Trigonal CaSn2N2 from first principles

The starting structure is a calculated one from the Alexandria database (agm005968685).

The geometry is from r2SCAN+D3(BJ) (VASP, 520 eV cutoff) under symmetry constraints. Single-point runs followed with the hybrid HSE06+D3(BJ) (VASP).

Computing times, on virtual CPUs of a shared Intel Xeon server
Method | k-points | One run
r2SCAN+D3(BJ) (VASP) | 8×8×8 | 2.6 min on 1 CPU
r2SCAN+rVV10 (VASP) | 8×8×8 | 4.5 min on 1 CPU
r2SCANh (VASP) | 4×4×4 | 6.1 min on 2 CPUs
HSE06+D3(BJ) (VASP) | 4×4×4 | 8.5 min on 2 CPUs
One run is the wall time to compute the 5-atom cell from scratch, at fixed geometry with those k-points, plus any analysis of its bands, orbitals and charges, which differs between methods.

A mobility here is the drift mobility that phonons alone allow, with no impurities, defects or alloy disorder; a Hall mobility can be 0.6 to 2 times that. It is from the Boltzmann equation at the r2SCAN+D3(BJ) geometry, with bands fitted to a separate HSE06 run and spin–orbit coupling added. The phonons and couplings are PBEsol's, as the program for them takes no meta-GGA. The phonons are adjusted to match the speeds of sound and zone-centre vibrations of r2SCAN+D3(BJ) (VASP), and PBEsol's permittivity is lowered by a rule tuned to measured ones. In tests with r2SCAN the mobility was 0.7 to 1.2 times the highest measured one for the purest crystals (Si, Ge, GaAs and InP). Across 33 crystals this ratio was typically 1.3, as it was with PBEsol, and between 0.8 and 5 in four cases out of five. A change of under about 10% can be numerical. For holes, two kinds of valley lie so close in energy that HSE06's usual error could change the mobility greatly.

Property | r2SCAN+D3(BJ) | HSE06+D3(BJ)
Band gap (eV) | 1.41 | 1.78
Formation energy (eV/atom) | −0.477 | n/a
Volume per atom (Å³) | 18.14 | n/a
Electron mobility at 300 K (mean over directions), in cm²/(V s) | 34 | n/a

In r2SCAN+D3(BJ) the gap is indirect; the valence edge is mainly N p; the conduction edge is mainly Sn p and N p. Local-orbital LDA in the program SIESTA disagrees on the formation energy, giving −0.734 eV/atom. VdW-DF2 in the program VASP disagrees on the volume per atom, giving 20.69 Å³.

At 0 K, r2SCAN+D3(BJ) finds no imaginary vibration at the zone centre.

The crystal is trigonal, R-3m (No. 166, hexagonal axes), with a = 3.348 Å, c = 28.025 Å. Its sites are N 6c (0, 0, 0.3880); Ca 3a (0, 0, 0); Sn 6c (0, 0, 0.2345).